Crystal record: Dy2CoC4 (Ibam)

The starting structure is that of Er2MnC4 (Ibam), with Er replaced by Dy, and Mn replaced by Co.

VASP relaxed the atoms and the lattice in PBE, with PBE PAW potentials (C, Co, Dy_3), a 520 eV cutoff, Gaussian smearing of 0.1 eV and 6×6×6 k-points along the computed cell's own vectors. The spins are collinear and spin–orbit coupling is left out, so no moment has an orbital part. An atom's moment is the part within a sphere round it, so the atoms' moments needn't add up to the cell's. In a test, a search of spin orders like the one below ended with antiparallel spins for three in four known antiferromagnets, and with parallel ones for seven in eight ferromagnets.

Computing times, on virtual CPUs of a shared Intel Xeon server
Method | k-points | Work | Runs | Total CPU time
PBE (VASP) | 6×6×6 | 1 cell of 14 atoms, relaxed | 6 | 4.2 h
A total includes any relaxation, mostly from another method's geometry, and further runs for band edges, spin states, other properties or references, whose cells and meshes can differ.

The 4f electrons of Dy are frozen in the core, as in Dy³⁺, so no computed moment includes theirs. By Hund's rules the free ion has 10 μB, from spin and orbit together, and a crystal's field can lower that. The PBE formation energy is against the pure elements, each relaxed by the same method, and has no fitted corrections. In a test on known compounds, such values lay typically 0.05 eV per atom from measured enthalpies, and over 0.18 in one case of ten. It doesn't show whether the crystal is stable against other compounds.

The crystal is orthorhombic, Ibam (No. 72), with a = 7.435 Å, b = 9.642 Å, c = 5.055 Å. These and the sites are of the conventional cell, and the computed one has 14 atoms.

Element | Site | Position | Spin moment in PBE, without the 4f electrons of Dy (μB)
C | 8j | 0.1682, 0.0788, 0 | 0.01
C | 8j | 0.3398, 0.1271, 0 | 0.00
Co | 4a | 0, 0, 1/4 | 0.32
Dy | 8j | 0.1602, 0.3551, 0 | 0.02

Property | Method and value
Net spin moment of the 14-atom cell, without the 4f electrons of Dy | PBE gives 0.77 μB
Formation energy | PBE gives −0.284 eV/atom
Volume | PBE gives 12.94 Å³ per atom

In PBE the state given has parallel spins, and no gap or one of under 0.1 eV. Its spins started with sizes of 2.5 μB on Co. The crystal was first relaxed from a start with parallel spins, and two other patterns of signs were then tried at that geometry. The first state is the one given. The nearest other had no atom with a moment of 0.1 μB or more, with a net moment of 0.00 μB for this cell, and lay 4 meV per atom of Co above it. So small a difference leaves the true order open. The relaxation kept the symmetry of the atoms and their starting spins. Any distortions of under 0.02 Å were then averaged out.